Relaxed structures: Ca2MnBiO6

In Ca2MnBiO6, a fraction x of the Ca atoms was replaced by Sr. Every composition used one cell of 10 atoms with 2 of these sites, and the atoms and the lattice relaxed.

SrCaMnBiO6 (Cm), spin-polarized, relaxed in PBEsol (VASP):
{"group": "Cm", "cell": {"a": 9.623, "b": 5.622, "c": 5.69, "beta": 124.41}, "sites": [["Bi", "2a", 0.0014, 0, 0.9991], ["Ca", "2a", 0.2459, 0, 0.7222], ["Mn", "2a", 0.0007, 0.5, 0.5007], ["O", "2a", 0.2301, 0.5, 0.8144], ["O", "2a", 0.271, 0, 0.1634], ["O", "4b", 0.0542, 0.2545, 0.3344], ["O", "4b", 0.4437, 0.2276, 0.6827], ["Sr", "2a", 0.2551, 0.5, 0.266]]}

Sr2MnBiO6 (C2/m), spin-polarized, relaxed in PBEsol (VASP):
{"group": "C2/m", "cell": {"a": 9.78, "b": 5.656, "c": 5.761, "beta": 125.02}, "sites": [["Bi", "2a", 0, 0, 0], ["Mn", "2d", 0, 0.5, 0.5], ["O", "4i", 0.2319, 0.5, 0.8085], ["O", "8j", 0.0431, 0.2637, 0.312], ["Sr", "4i", 0.2463, 0, 0.7373]]}
